Computed properties of V3Pd6Cu2Ag (Cmmm)

V3Pd6Cu2Ag was modelled from VPd2Ag (P4/mmm) by replacing 66.7% of the Ag by Cu in an ordered pattern.

We optimised the atoms and lattice with plane-wave r2SCAN in VASP, keeping the symmetry. For comparison we relaxed it with PBEsol (VASP), the machine-learned potential PET-MAD-S 1.6 and BEEF-vdW (VASP).

Computing times, on virtual CPUs of a shared Intel Xeon server
Method | k-points | One run
r2SCAN (VASP) | 8×8×4 | not given
PBEsol (VASP) | 8×8×4 | not given
BEEF-vdW (VASP) | 8×8×4 | not given
PET-MAD-S 1.6 | n/a | under 1 s on 1 CPU
PBEsol+DMFT (w2dynamics) | 10×10×4 | 16 min on 16 CPUs
One run is the wall time to compute the 12-atom cell from scratch, at fixed geometry with those k-points, plus any analysis of its bands, orbitals and charges, which differs between methods. DMFT's k-points and times are for primitive cells, which can have fewer atoms, and one run covers its bands and all the iterations of its loop.

BEEF-vdW is a GGA with nonlocal correlation for dispersion forces, fitted with surface chemistry in mind. The density of states is a broadened average over interpolated bands, and can be 20% or more from the value at the Fermi level itself.

The crystal is orthorhombic, Cmmm (No. 65), with a = 3.859 Å, b = 11.679 Å, c = 7.524 Å. Its sites are V 4i (0, 0.3325, 0), 2a (0, 0, 0); Pd 8n (0, 0.1683, 0.242), 4l (0, 1/2, 0.237); Cu 4j (0, 0.3280, 1/2); Ag 2d (0, 0, 1/2).

Formation energy (eV/atom): r2SCAN gives −0.168, PBEsol gives −0.182, PET-MAD-S 1.6 gives −0.199, BEEF-vdW gives −0.142
Volume per atom (Å³): r2SCAN gives 14.13, PBEsol gives 13.79, PET-MAD-S 1.6 gives 14.20, BEEF-vdW gives 14.79
Bulk modulus (GPa): PET-MAD-S 1.6 gives 146
Density of states within 0.4 eV of E_F (states/eV per atom): r2SCAN gives 0.83, PBEsol gives 0.86, BEEF-vdW gives 0.93

It has no band gap in r2SCAN, and the states at the Fermi level are mainly V d and Pd d. Dynamical mean-field theory (PBEsol+DMFT in w2dynamics; U = 5.1 eV and J = 0.7 eV on Pd d; U = 4.9 eV and J = 0.64 eV on V d) describes the paramagnet at 600 K. Such results depend on U and J. The paramagnet is a Fermi liquid. It has a mass enhancement of 1.5 and unscreened d moments of up to 0.8 μB.

At 0 K, PET-MAD-S 1.6 finds no imaginary vibration in a supercell of 48 atoms. Its r2SCAN energy of mixing from VPd2Ag and VPd2Cu in the P4/mmm structure is +16 meV/atom.